Relaxed structures: GaAs

In GaAs, every As atom was replaced by N, P or Sb. Each began in the structure of GaAs, and the atoms and the lattice relaxed within its symmetry.

GaP (F-43m), held on the lattice of GaAs, relaxed in r2SCAN (VASP):
{"group": "F-43m", "cell": {"a": 5.668}, "sites": [["Ga", "4a", 0, 0, 0], ["P", "4c", 0.25, 0.25, 0.25]]}
